Relaxed structures: LiAlH4

Films of LiAlH4 with (001) faces were cut to different thicknesses. Each has the bulk's composition, and bare surfaces. The in-plane lattice was held at the bulk's, and all atoms relaxed.

LiAlH4 (I41/a), relaxed in HSE06:
{"group": "I4_1/a", "origin": 2, "cell": {"a": 4.552, "c": 10.2}, "sites": [["Al", "4b", 0, 0.25, 0.625], ["H", "16f", 0.1745, 0.0032, 0.2916], ["Li", "4a", 0, 0.25, 0.125]]}

LiAlH4 (I41/a), relaxed in r2SCAN:
{"group": "I4_1/a", "origin": 2, "cell": {"a": 4.566, "c": 10.273}, "sites": [["Al", "4b", 0, 0.25, 0.625], ["H", "16f", 0.1733, 0.0024, 0.2926], ["Li", "4a", 0, 0.25, 0.125]]}

The (001) surface of LiAlH4 (I41/a), 5.2 Å film, relaxed in HSE06:
12
Lattice="4.5521 0 0 0 4.5521 0 0 0 17.2972" pbc="T T F"
H 3.373 2.532 6.482
H 1.179 4.297 6.482
Al 2.276 3.414 7.299
Li 0 1.138 7.579
H 1.453 2.282 8.172
H 3.099 4.547 8.172
H 3.729 2.282 9.125
H 0.823 4.546 9.125
Li 2.276 1.138 9.718
Al 0 3.414 9.998
H 1.097 2.532 10.815
H 3.455 4.297 10.815

The (001) surface of LiAlH4 (I41/a), 5.2 Å film, relaxed in PBEsol:
12
Lattice="4.5139 0 0 0 4.5139 0 0 0 17.2972" pbc="T T F"
H 3.354 2.499 6.507
H 1.16 4.272 6.507
Al 2.257 3.385 7.35
Li 0 1.128 7.555
H 3.094 0.008 8.223
H 1.42 2.249 8.223
H 0.837 0.008 9.074
H 3.677 2.249 9.074
Li 2.257 1.129 9.742
Al 0 3.385 9.947
H 1.097 2.499 10.79
H 3.417 4.272 10.79

The (001) surface of LiAlH4 (I41/a), 5.2 Å film, relaxed in r2SCAN:
12
Lattice="4.5656 0 0 0 4.5656 0 0 0 17.2972" pbc="T T F"
H 3.381 2.542 6.471
H 1.185 4.306 6.471
Al 2.283 3.424 7.284
Li 0 1.141 7.573
H 1.464 2.293 8.157
H 3.101 4.555 8.157
H 3.747 2.293 9.14
H 0.818 4.555 9.14
Li 2.283 1.141 9.725
Al 0 3.424 10.013
H 1.098 2.542 10.826
H 3.468 4.306 10.826

The (001) surface of LiAlH4 (I41/a), 7.8 Å film, relaxed in HSE06:
18
Lattice="4.5521 0 0 0 4.5521 0 0 0 19.9069" pbc="T T F"
H 3.355 2.505 6.484
H 1.197 4.323 6.484
Al 2.276 3.414 7.295
Li 0 1.138 7.616
H 1.439 2.325 8.203
H 3.113 4.503 8.203
H 0.786 0.052 9.14
H 3.767 2.224 9.14
Li 2.276 1.138 9.953
Al 0 3.414 9.953
H 1.19 2.629 10.767
H 3.362 4.2 10.767
H 1.089 0.301 11.704
H 3.463 1.975 11.704
Li 2.276 3.414 12.291
Al 0 1.138 12.612
H 3.643 0.059 13.423
H 0.909 2.217 13.423

The (001) surface of LiAlH4 (I41/a), 7.8 Å film, relaxed in PBEsol:
18
Lattice="4.5139 0 0 0 4.5139 0 0 0 19.9069" pbc="T T F"
H 3.341 2.48 6.543
H 1.173 4.291 6.543
Al 2.257 3.385 7.381
Li 0 1.128 7.621
H 1.415 2.28 8.286
H 3.098 4.491 8.286
H 0.802 0.055 9.119
H 3.712 2.202 9.119
Li 2.257 1.129 9.953
Al 0 3.385 9.953
H 1.184 2.584 10.788
H 3.33 4.187 10.788
H 1.105 0.287 11.621
H 3.409 1.97 11.621
Li 2.257 3.385 12.286
Al 0 1.128 12.526
H 3.608 0.045 13.364
H 0.906 2.212 13.364

The (001) surface of LiAlH4 (I41/a), 7.8 Å film, relaxed in r2SCAN:
18
Lattice="4.5656 0 0 0 4.5656 0 0 0 19.9069" pbc="T T F"
H 3.361 2.513 6.462
H 1.205 4.335 6.462
Al 2.283 3.424 7.269
Li 0 1.141 7.605
H 1.447 2.34 8.178
H 3.119 4.508 8.178
H 0.779 0.052 9.146
H 3.787 2.231 9.146
Li 2.283 1.141 9.953
Al 0 3.424 9.953
H 1.193 2.645 10.761
H 3.373 4.203 10.761
H 1.084 0.305 11.729
H 3.482 1.978 11.729
Li 2.283 3.424 12.302
Al 0 1.141 12.638
H 3.654 0.064 13.445
H 0.911 2.219 13.445

The (001) surface of LiAlH4 (I41/a), 10.4 Å film, relaxed in HSE06:
24
Lattice="4.5521 0 0 0 4.5521 0 0 0 22.5167" pbc="T T F"
H 3.328 2.472 6.494
H 1.224 4.357 6.494
Al 2.276 3.414 7.303
Li 0 1.138 7.645
H 1.396 2.37 8.223
H 3.156 4.458 8.223
H 0.808 0.083 9.155
H 3.744 2.193 9.155
Al 0 3.414 9.894
Li 2.276 1.138 10.129
H 1.155 2.658 10.787
H 3.398 4.17 10.787
H 1.155 0.382 11.73
H 3.398 1.894 11.73
Li 2.276 3.414 12.388
Al 0 1.138 12.623
H 0.808 2.359 13.362
H 3.744 4.469 13.362
H 1.396 0.094 14.294
H 3.156 2.182 14.294
Li 0 3.414 14.872
Al 2.276 1.138 15.214
H 3.328 0.195 16.022
H 1.224 2.081 16.022

The (001) surface of LiAlH4 (I41/a), 10.4 Å film, relaxed in PBEsol:
24
Lattice="4.5139 0 0 0 4.5139 0 0 0 22.5167" pbc="T T F"
H 3.326 2.462 6.594
H 1.187 4.309 6.594
Al 2.257 3.385 7.431
Li 0 1.128 7.681
H 1.394 2.305 8.346
H 3.12 4.466 8.346
H 0.816 0.076 9.166
H 3.697 2.181 9.166
Al 0 3.385 9.956
Li 2.257 1.129 10.088
H 1.156 2.605 10.848
H 3.358 4.166 10.848
H 1.156 0.348 11.669
H 3.358 1.909 11.669
Li 2.257 3.385 12.428
Al 0 1.128 12.561
H 0.816 2.333 13.35
H 3.697 4.438 13.35
H 1.394 0.048 14.171
H 3.12 2.209 14.171
Li 0 3.385 14.836
Al 2.257 1.129 15.085
H 3.326 0.205 15.922
H 1.187 2.052 15.922

The (001) surface of LiAlH4 (I41/a), 10.4 Å film, relaxed in r2SCAN:
24
Lattice="4.5656 0 0 0 4.5656 0 0 0 22.5167" pbc="T T F"
H 3.329 2.474 6.466
H 1.237 4.374 6.466
Al 2.283 3.424 7.269
Li 0 1.141 7.628
H 1.394 2.395 8.19
H 3.171 4.453 8.19
H 0.806 0.089 9.149
H 3.76 2.194 9.149
Al 0 3.424 9.868
Li 2.283 1.141 10.148
H 1.154 2.678 10.765
H 3.411 4.17 10.765
H 1.154 0.395 11.752
H 3.411 1.887 11.752
Li 2.283 3.424 12.369
Al 0 1.141 12.649
H 0.806 2.372 13.368
H 3.76 4.477 13.368
H 1.394 0.112 14.327
H 3.171 2.17 14.327
Li 0 3.424 14.889
Al 2.283 1.141 15.248
H 3.329 0.191 16.051
H 1.237 2.092 16.051

The (001) surface of LiAlH4 (I41/a), 13.0 Å film, relaxed in HSE06:
30
Lattice="4.5521 0 0 0 4.5521 0 0 0 25.1264" pbc="T T F"
H 3.329 2.474 6.522
H 1.223 4.354 6.522
Al 2.276 3.414 7.332
Li 0 1.138 7.666
H 1.397 2.366 8.249
H 3.155 4.462 8.249
H 0.815 0.076 9.175
H 3.737 2.2 9.175
Al 0 3.414 9.92
Li 2.276 1.138 10.149
H 1.135 2.643 10.826
H 3.417 4.185 10.826
H 1.176 0.364 11.728
H 3.376 1.912 11.728
Al 0 1.138 12.563
Li 2.276 3.414 12.563
H 0.774 2.314 13.398
H 3.778 4.514 13.398
H 1.505 0.003 14.3
H 3.047 2.273 14.3
Li 0 3.414 14.977
Al 2.276 1.138 15.206
H 3.49 0.323 15.951
H 1.062 1.953 15.951
H 3.324 2.536 16.878
H 1.228 4.293 16.878
Li 0 1.138 17.461
Al 2.276 3.414 17.794
H 1.336 2.361 18.604
H 3.216 4.467 18.604

The (001) surface of LiAlH4 (I41/a), 13.0 Å film, relaxed in PBEsol:
30
Lattice="4.5139 0 0 0 4.5139 0 0 0 25.1264" pbc="T T F"
H 3.328 2.465 6.656
H 1.185 4.306 6.656
Al 2.257 3.385 7.495
Li 0 1.128 7.738
H 1.396 2.3 8.406
H 3.118 4.471 8.406
H 0.82 0.069 9.221
H 3.694 2.188 9.221
Al 0 3.385 10.018
Li 2.257 1.129 10.142
H 1.144 2.596 10.917
H 3.369 4.175 10.917
H 1.169 0.335 11.707
H 3.345 1.922 11.707
Al 0 1.128 12.563
Li 2.257 3.385 12.563
H 0.794 2.298 13.419
H 3.72 4.473 13.419
H 3.046 2.273 14.209
H 1.467 4.498 14.209
Li 0 3.385 14.985
Al 2.257 1.129 15.109
H 3.455 0.309 15.905
H 1.059 1.948 15.905
H 3.342 2.525 16.721
H 1.172 4.246 16.721
Li 0 1.128 17.389
Al 2.257 3.385 17.632
H 1.337 2.314 18.47
H 3.177 4.457 18.47

The (001) surface of LiAlH4 (I41/a), 13.0 Å film, relaxed in r2SCAN:
30
Lattice="4.5656 0 0 0 4.5656 0 0 0 25.1264" pbc="T T F"
H 3.33 2.477 6.491
H 1.235 4.372 6.491
Al 2.283 3.424 7.295
Li 0 1.141 7.646
H 1.397 2.39 8.213
H 3.169 4.459 8.213
H 0.814 0.08 9.164
H 3.752 2.203 9.164
Al 0 3.424 9.889
Li 2.283 1.141 10.159
H 1.131 2.661 10.801
H 3.434 4.187 10.801
H 1.181 0.377 11.735
H 3.385 1.906 11.735
Al 0 1.141 12.563
Li 2.283 3.424 12.563
H 0.764 2.322 13.391
H 3.801 4.526 13.391
H 1.52 0.01 14.325
H 3.045 2.273 14.325
Li 0 3.424 14.967
Al 2.283 1.141 15.237
H 3.504 0.328 15.963
H 1.061 1.955 15.963
H 3.317 2.538 16.914
H 1.248 4.31 16.914
Li 0 1.141 17.48
Al 2.283 3.424 17.832
H 1.335 2.377 18.636
H 3.23 4.472 18.636
